Computed properties of TiRhPt (Imm2)

This crystal was built from TaRhPt (Imm2) by replacing Ta by Ti.

We optimised the atoms and lattice with plane-wave r2SCAN in our DFT code, keeping the symmetry. For comparison we relaxed it with the hybrid HSE06 (our DFT code).

Computing times, on virtual CPUs of a shared AMD EPYC server
Method | k-points | One run
r2SCAN (our DFT code) | 15×15×15 | 2.2 min on 1 CPU
MS-PBEl (VASP) | 15×15×15 | not given
r2SCAN+SOC (our DFT code) | 15×15×15 | 1.7 min on 2 CPUs
HSE06 (our DFT code) | 12×12×12 | 43 s on 8 CPUs
PBEsol+DMFT (w2dynamics) | 14×14×14 | not given
One run is the wall time to compute the 3-atom cell from scratch, at fixed geometry with those k-points, plus any analysis of its bands, orbitals and charges, which differs between methods. DMFT's k-points and times are for primitive cells, which can have fewer atoms, and one run covers its bands and all the iterations of its loop.

The plasma energy is the unscreened one, from the bands' slopes on the Fermi surface, which was sampled on a fine grid of its own, and not on the k-mesh. It is not the plasmon's energy, which is shifted by transitions between bands. Among metals that have been measured, Drude fits to optical data mostly come within 10% of such values for simple and noble metals. They are up to about 40% lower for transition metals and their compounds, and lower still for strongly correlated ones. The mean over directions is a root mean square. Spin-orbit coupling can matter with Pt: in tests on metals with 5d elements, it lowered the plasma energy by 5% typically and 17% at most. The product ρλ of resistivity and mean free path follows from the Fermi surface alone, which was sampled on a fine grid of its own, and not on the k-mesh. It assumes one mean free path λ for all electrons, and gives neither ρ nor λ by itself. The smaller it is, the less resistivity a thin film's or wire's surfaces add. As a guide to real films it is rough: among metals that have been measured, fits to resistivity against thickness match it for some, and are larger for most, at times tenfold. The mean over directions is a harmonic one. Spin-orbit coupling can matter with Pt: in tests on W and Pt, it raised ρλ by 10 to 25%. HSE06 tends to make a metal's bands too wide and its moments too large, so a GGA is often nearer to measurement.

Formation energy (eV/atom): r2SCAN gives −0.757, HSE06 gives −0.862
Volume per atom (Å³): r2SCAN gives 14.90, HSE06 gives 14.84
Drude plasma energy (mean over directions), in eV: r2SCAN gives 4.53
Resistivity times mean free path, ρλ (mean over directions), in 10⁻¹⁶ Ω m²: r2SCAN gives 10.6

It has no band gap in r2SCAN, and the states at the Fermi level are mainly Ti d and Rh d. It has none in HSE06 either. Dynamical mean-field theory (PBEsol+DMFT in w2dynamics; U = 4.5 eV and J = 0.67 eV on Rh d; U = 3.7 eV and J = 0.57 eV on Ti d) describes the paramagnet at 600 K. Such results depend on U and J. The paramagnet is a Fermi liquid. It has a mass enhancement of 1.1 and no large unscreened d moment.

At 0 K, PBEsol in our DFT code finds almost no stiffness against one strain, though HSE06 finds no imaginary vibration at the zone centre.

The crystal is orthorhombic (Imm2). Its primitive cell in extended XYZ format, in Å:
3
Lattice="-2.8383 0 0 0 3.5778 0 1.4191 -1.7889 -4.4011" pbc="T T T"
Rh -1.419 1.789 -1.317
Ti 0 0 -0.032
Pt 0 0 -2.955